Relaxed structures: Cs3K2AgSb2

In Cs3K2AgSb2, a fraction x of the Ag atoms was replaced by Cu. Every composition used one cell of 16 atoms with 2 of these sites, and the atoms and the lattice relaxed.

Cs3K2AgSb2 (C2/m), relaxed in HSE06 (VASP):
{"group": "C2/m", "cell": {"a": 10.91, "b": 6.3, "c": 10.562, "beta": 110.22}, "sites": [["Ag", "2d", 0, 0.5, 0.5], ["Cs", "2a", 0, 0, 0], ["Cs", "4i", 0.1349, 0, 0.4046], ["K", "4i", 0.2151, 0.5, 0.1448], ["Sb", "4i", 0.0908, 0.5, 0.7728]]}

Cs3K2AgSb2 (C2/m), relaxed in PBEsol (VASP):
{"group": "C2/m", "cell": {"a": 10.703, "b": 6.181, "c": 10.351, "beta": 110.17}, "sites": [["Ag", "2d", 0, 0.5, 0.5], ["Cs", "2a", 0, 0, 0], ["Cs", "4i", 0.136, 0, 0.408], ["K", "4i", 0.2155, 0.5, 0.1465], ["Sb", "4i", 0.0915, 0.5, 0.7747]]}

Cs3K2AgSb2 (C2/m), relaxed in r2SCAN (VASP):
{"group": "C2/m", "cell": {"a": 10.868, "b": 6.276, "c": 10.485, "beta": 110.22}, "sites": [["Ag", "2d", 0, 0.5, 0.5], ["Cs", "2a", 0, 0, 0], ["Cs", "4i", 0.1369, 0, 0.4108], ["K", "4i", 0.2146, 0.5, 0.1439], ["Sb", "4i", 0.0912, 0.5, 0.7737]]}

Cs6K4CuAgSb4 (P2/m), relaxed in PBEsol (VASP):
{"group": "P2/m", "cell": {"a": 10.21, "b": 6.169, "c": 10.681, "beta": 110.45}, "sites": [["Ag", "1e", 0.5, 0.5, 0], ["Cs", "1a", 0, 0, 0], ["Cs", "1f", 0, 0.5, 0.5], ["Cs", "2m", 0.4148, 0, 0.1405], ["Cs", "2n", 0.4154, 0.5, 0.6365], ["Cu", "1g", 0.5, 0, 0.5], ["K", "2m", 0.1432, 0, 0.7145], ["K", "2n", 0.1492, 0.5, 0.2164], ["Sb", "2m", 0.2385, 0, 0.4137], ["Sb", "2n", 0.2223, 0.5, 0.9068]]}

Cs6K4CuAgSb4 (P2/m), relaxed in r2SCAN (VASP):
{"group": "P2/m", "cell": {"a": 10.336, "b": 6.266, "c": 10.852, "beta": 110.52}, "sites": [["Ag", "1e", 0.5, 0.5, 0], ["Cs", "1a", 0, 0, 0], ["Cs", "1f", 0, 0.5, 0.5], ["Cs", "2m", 0.4178, 0, 0.1413], ["Cs", "2n", 0.4183, 0.5, 0.6376], ["Cu", "1g", 0.5, 0, 0.5], ["K", "2m", 0.1402, 0, 0.7136], ["K", "2n", 0.147, 0.5, 0.2155], ["Sb", "2m", 0.2402, 0, 0.4143], ["Sb", "2n", 0.2232, 0.5, 0.907]]}

Cs3K2CuSb2 (C2/m), relaxed in HSE06 (VASP):
{"group": "C2/m", "cell": {"a": 10.864, "b": 6.274, "c": 10.265, "beta": 110.72}, "sites": [["Cs", "2a", 0, 0, 0], ["Cs", "4i", 0.1395, 0, 0.4187], ["Cu", "2d", 0, 0.5, 0.5], ["K", "4i", 0.2146, 0.5, 0.1438], ["Sb", "4i", 0.0876, 0.5, 0.763]]}

Cs3K2CuSb2 (C2/m), relaxed in PBEsol (VASP):
{"group": "C2/m", "cell": {"a": 10.656, "b": 6.153, "c": 10.069, "beta": 110.66}, "sites": [["Cs", "2a", 0, 0, 0], ["Cs", "4i", 0.1406, 0, 0.4217], ["Cu", "2d", 0, 0.5, 0.5], ["K", "4i", 0.2151, 0.5, 0.1453], ["Sb", "4i", 0.0881, 0.5, 0.7644]]}

Cs3K2CuSb2 (C2/m), relaxed in r2SCAN (VASP):
{"group": "C2/m", "cell": {"a": 10.831, "b": 6.252, "c": 10.184, "beta": 110.76}, "sites": [["Cs", "2a", 0, 0, 0], ["Cs", "4i", 0.1416, 0, 0.4247], ["Cu", "2d", 0, 0.5, 0.5], ["K", "4i", 0.2143, 0.5, 0.1429], ["Sb", "4i", 0.0877, 0.5, 0.763]]}
